Relaxed structures: La2BiO2

In La2BiO2, one O atom in 10 was replaced by N, F or S. All runs used one cell of 25 atoms, in which the atoms and the lattice relaxed.

La2BiO2 (I4/mmm), relaxed in optPBE-vdW (VASP):
{"group": "I4/mmm", "cell": {"a": 4.101, "c": 14.232}, "sites": [["Bi", "2a", 0, 0, 0], ["La", "4e", 0, 0, 0.3357], ["O", "4d", 0, 0.5, 0.25]]}

La2BiO2 (I4/mmm), relaxed in r2SCAN+D3(BJ) (our DFT code):
{"group": "I4/mmm", "cell": {"a": 4.06, "c": 14.126}, "sites": [["Bi", "2a", 0, 0, 0], ["La", "4e", 0, 0, 0.3361], ["O", "4d", 0, 0.5, 0.25]]}

N substituting for O in La2BiO2 (I4/mmm), 1 in 10, relaxed in r2SCAN (our DFT code):
25
Lattice="8.1422 -4.0712 -0.0002 4.071 8.1421 -0.0001 -6.1068 -2.0355 7.2755" pbc="T T T"
Bi 4.08 0.001 0.002
Bi 12.196 4.069 0.002
La 2.011 -2.038 2.427
La 6.103 -2.036 2.419
La 2.051 2.038 2.427
La 6.147 2.03 2.44
La 1.987 6.111 2.44
O 4.051 -2.035 3.601
O -2.014 0.036 3.641
O 2.031 0 3.635
O 6.077 -0.036 3.64
O 0.012 2.034 3.601
N 8.138 2.035 3.635
O 2.067 4.045 3.629
O 6.067 4.097 3.63
O -0.003 -2.02 3.669
O 4.066 2.019 3.669
La 4.062 -4.116 4.83
La -0.007 0.02 4.843
La 4.07 -0.02 4.843
La 0.001 4.115 4.83
La 4.067 4.071 4.851
Bi 2.034 -2.049 7.268
Bi -2.04 2.036 7.273
Bi 2.03 2.048 7.268

N substituting for O in La2BiO2 (I4/mmm), 1 in 10, relaxed in PBEsol (our DFT code):
25
Lattice="8.0499 -4.0245 -0.0013 4.0249 8.0488 -0.0005 -6.0386 -2.0121 7.1788" pbc="T T T"
Bi 4.029 0.003 0
Bi 12.063 4.019 -0.001
La 1.988 -2.015 2.382
La 6.033 -2.012 2.372
La 2.028 2.014 2.382
La 6.072 2.008 2.395
La 1.968 6.041 2.396
O -0.003 -1.998 3.621
O 4.006 -2.011 3.551
O -1.993 0.033 3.591
O 2.008 0 3.586
O 6.009 -0.034 3.59
O 0.01 2.011 3.551
O 4.019 1.998 3.62
N 8.045 2.012 3.585
O 2.041 4 3.582
O 5.999 4.048 3.582
La 4.016 -4.064 4.776
La -0.006 0.02 4.79
La 4.023 -0.02 4.789
La 4.02 4.024 4.799
La 0 4.063 4.777
Bi 2.011 -2.018 7.172
Bi -2.018 2.013 7.176
Bi 2.005 2.018 7.172

N substituting for O in La2BiO2 (I4/mmm), 1 in 10, relaxed in optPBE-vdW (VASP):
25
Lattice="8.1906 -4.0951 0.0001 4.0951 8.1898 0.0002 -6.1427 -2.0472 7.2699" pbc="T T T"
Bi 4.102 0.003 0.002
Bi 12.271 4.092 0.002
La 2.024 -2.05 2.419
La 6.139 -2.048 2.411
La 2.064 2.05 2.42
La 6.183 2.042 2.433
La 1.999 6.147 2.433
O 4.075 -2.047 3.598
O -2.026 0.036 3.638
O 2.044 0 3.633
O 6.113 -0.036 3.638
O 0.012 2.047 3.599
N 8.186 2.047 3.632
O 2.079 4.069 3.627
O 6.103 4.12 3.627
O -0.003 -2.032 3.666
O 4.091 2.031 3.667
La 4.086 -4.139 4.832
La -0.006 0.02 4.846
La 4.094 -0.02 4.846
La 0.001 4.139 4.833
La 4.092 4.095 4.854
Bi 2.047 -2.06 7.263
Bi -2.052 2.046 7.267
Bi 2.042 2.059 7.263

N substituting for O in La2BiO2 (I4/mmm), 1 in 10, relaxed in r2SCAN+D3(BJ) (our DFT code):
25
Lattice="8.1061 -4.0523 -0.0009 4.0527 8.1038 0 -6.08 -2.0255 7.219" pbc="T T T"
Bi 4.061 0.005 0.002
Bi 12.143 4.048 0.002
La 2.002 -2.028 2.395
La 6.075 -2.026 2.387
La 2.042 2.028 2.396
La 6.117 2.021 2.41
La 1.979 6.083 2.41
O -0.004 -2.01 3.64
O 4.033 -2.026 3.572
O -2.005 0.036 3.612
O 2.022 0 3.607
O 6.049 -0.036 3.612
O 0.011 2.025 3.572
O 4.048 2.01 3.641
N 8.102 2.025 3.606
O 2.058 4.026 3.601
O 6.039 4.078 3.601
La 4.044 -4.095 4.803
La -0.007 0.02 4.817
La 4.051 -0.021 4.818
La 0.001 4.094 4.804
La 4.049 4.052 4.826
Bi 2.026 -2.039 7.211
Bi -2.032 2.025 7.216
Bi 2.019 2.037 7.211

N substituting for O in La2BiO2 (I4/mmm), 1 in 10, relaxed in HSE06 (our DFT code):
25
Lattice="8.1154 -4.0586 0.0011 4.0583 8.1185 0.0005 -6.0859 -2.03 7.2903" pbc="T T T"
Bi 4.066 -0.001 0.002
Bi 12.159 4.058 0.002
La 2.005 -2.032 2.443
La 6.083 -2.03 2.435
La 2.046 2.032 2.443
La 6.129 2.025 2.457
La 1.981 6.093 2.456
O 4.038 -2.028 3.609
O -2.006 0.036 3.648
O 2.025 0 3.643
O 6.057 -0.037 3.649
O 0.013 2.028 3.608
N 8.112 2.03 3.645
O 2.062 4.033 3.638
O 6.047 4.085 3.638
O -0.002 -2.014 3.678
O 4.053 2.013 3.678
La 4.049 -4.105 4.831
La -0.006 0.02 4.843
La 4.057 -0.021 4.844
La 0.001 4.104 4.83
La 4.055 4.059 4.852
Bi 2.026 -2.041 7.286
Bi -2.03 2.03 7.288
Bi 2.023 2.042 7.285

F substituting for O in La2BiO2 (I4/mmm), 1 in 10, relaxed in r2SCAN (our DFT code):
{"group": "I-4", "cell": {"a": 9.147, "c": 13.989}, "sites": [["Bi", "2a", 0, 0, 0], ["Bi", "8g", 0.0893, 0.3042, 0.4994], ["F", "2c", 0, 0.5, 0.25], ["La", "4e", 0, 0, 0.3366], ["La", "8g", 0.1029, 0.3007, 0.837], ["La", "8g", 0.104, 0.2892, 0.1585], ["O", "2d", 0, 0.5, 0.75], ["O", "8g", 0.0977, 0.8012, 0.7517], ["O", "8g", 0.0989, 0.794, 0.2505]]}

F substituting for O in La2BiO2 (I4/mmm), 1 in 10, relaxed in PBEsol (our DFT code):
{"group": "I-4", "cell": {"a": 9.045, "c": 13.814}, "sites": [["Bi", "2a", 0, 0, 0], ["Bi", "8g", 0.0929, 0.303, 0.4995], ["F", "2c", 0, 0.5, 0.25], ["La", "4e", 0, 0, 0.3372], ["La", "8g", 0.1029, 0.3009, 0.8375], ["La", "8g", 0.1041, 0.29, 0.158], ["O", "2d", 0, 0.5, 0.75], ["O", "8g", 0.0978, 0.8011, 0.7518], ["O", "8g", 0.0988, 0.7941, 0.2504]]}

F substituting for O in La2BiO2 (I4/mmm), 1 in 10, relaxed in optPBE-vdW (VASP):
{"group": "I-4", "cell": {"a": 9.196, "c": 14.001}, "sites": [["Bi", "2a", 0, 0, 0], ["Bi", "8g", 0.092, 0.3031, 0.4994], ["F", "2c", 0, 0.5, 0.25], ["La", "4e", 0, 0, 0.3369], ["La", "8g", 0.103, 0.3009, 0.8373], ["La", "8g", 0.1043, 0.2894, 0.1581], ["O", "2d", 0, 0.5, 0.75], ["O", "8g", 0.0976, 0.8012, 0.7518], ["O", "8g", 0.0989, 0.7939, 0.2504]]}

F substituting for O in La2BiO2 (I4/mmm), 1 in 10, relaxed in r2SCAN+D3(BJ) (our DFT code):
{"group": "I-4", "cell": {"a": 9.105, "c": 13.896}, "sites": [["Bi", "2a", 0, 0, 0], ["Bi", "8g", 0.0904, 0.304, 0.4994], ["F", "2c", 0, 0.5, 0.25], ["La", "4e", 0, 0, 0.3373], ["La", "8g", 0.1029, 0.3007, 0.8376], ["La", "8g", 0.1039, 0.2895, 0.1579], ["O", "2d", 0, 0.5, 0.75], ["O", "8g", 0.0977, 0.8012, 0.7517], ["O", "8g", 0.0988, 0.7939, 0.2505]]}

F substituting for O in La2BiO2 (I4/mmm), 1 in 10, relaxed in HSE06 (our DFT code):
{"group": "I-4", "cell": {"a": 9.123, "c": 14.003}, "sites": [["Bi", "2a", 0, 0, 0], ["Bi", "8g", 0.0825, 0.3113, 0.4994], ["F", "2c", 0, 0.5, 0.25], ["La", "4e", 0, 0, 0.3365], ["La", "8g", 0.1023, 0.2999, 0.8361], ["La", "8g", 0.1033, 0.2878, 0.1591], ["O", "2d", 0, 0.5, 0.75], ["O", "8g", 0.0977, 0.8016, 0.7508], ["O", "8g", 0.099, 0.7944, 0.2514]]}

S substituting for O in La2BiO2 (I4/mmm), 1 in 10, relaxed in r2SCAN (our DFT code):
{"group": "I-4", "cell": {"a": 9.256, "c": 14.321}, "sites": [["Bi", "2a", 0, 0, 0], ["Bi", "8g", 0.0881, 0.3013, 0.4994], ["La", "4e", 0, 0, 0.3328], ["La", "8g", 0.1026, 0.301, 0.8339], ["La", "8g", 0.1117, 0.2792, 0.1573], ["O", "2d", 0, 0.5, 0.75], ["O", "8g", 0.0982, 0.7976, 0.7505], ["O", "8g", 0.1021, 0.8073, 0.2489], ["S", "2c", 0, 0.5, 0.25]]}

S substituting for O in La2BiO2 (I4/mmm), 1 in 10, relaxed in PBEsol (our DFT code):
{"group": "I-4", "cell": {"a": 9.149, "c": 14.114}, "sites": [["Bi", "2c", 0, 0.5, 0.25], ["Bi", "8g", 0.0898, 0.803, 0.7489], ["La", "4f", 0, 0.5, 0.5843], ["La", "8g", 0.1025, 0.8009, 0.0847], ["La", "8g", 0.1115, 0.7793, 0.4069], ["O", "2a", 0, 0, 0], ["O", "8g", 0.0975, 0.2978, 0.9997], ["O", "8g", 0.1018, 0.3061, 0.4993], ["S", "2b", 0, 0, 0.5]]}

S substituting for O in La2BiO2 (I4/mmm), 1 in 10, relaxed in optPBE-vdW (VASP):
{"group": "I-4", "cell": {"a": 9.307, "c": 14.325}, "sites": [["Bi", "2a", 0, 0, 0], ["Bi", "8g", 0.0893, 0.3001, 0.4992], ["La", "4e", 0, 0, 0.3332], ["La", "8g", 0.1025, 0.3011, 0.8344], ["La", "8g", 0.1117, 0.2793, 0.157], ["O", "2d", 0, 0.5, 0.75], ["O", "8g", 0.0981, 0.7975, 0.7504], ["O", "8g", 0.102, 0.8069, 0.2486], ["S", "2c", 0, 0.5, 0.25]]}

S substituting for O in La2BiO2 (I4/mmm), 1 in 10, relaxed in r2SCAN+D3(BJ) (our DFT code):
{"group": "I-4", "cell": {"a": 9.211, "c": 14.219}, "sites": [["Bi", "2a", 0, 0, 0], ["Bi", "8g", 0.0881, 0.3016, 0.4992], ["La", "4e", 0, 0, 0.3337], ["La", "8g", 0.1026, 0.3009, 0.8348], ["La", "8g", 0.1117, 0.2792, 0.1566], ["O", "2d", 0, 0.5, 0.75], ["O", "8g", 0.098, 0.7976, 0.7503], ["O", "8g", 0.102, 0.8069, 0.2489], ["S", "2c", 0, 0.5, 0.25]]}

S substituting for O in La2BiO2 (I4/mmm), 1 in 10, relaxed in HSE06 (our DFT code):
{"group": "I-4", "cell": {"a": 9.228, "c": 14.341}, "sites": [["Bi", "2c", 0, 0.5, 0.25], ["Bi", "8g", 0.087, 0.8026, 0.7494], ["La", "4f", 0, 0.5, 0.5822], ["La", "8g", 0.1025, 0.8009, 0.0833], ["La", "8g", 0.1118, 0.7791, 0.408], ["O", "2a", 0, 0, 0], ["O", "8g", 0.0982, 0.2975, 0.0004], ["O", "8g", 0.102, 0.3073, 0.499], ["S", "2b", 0, 0, 0.5]]}
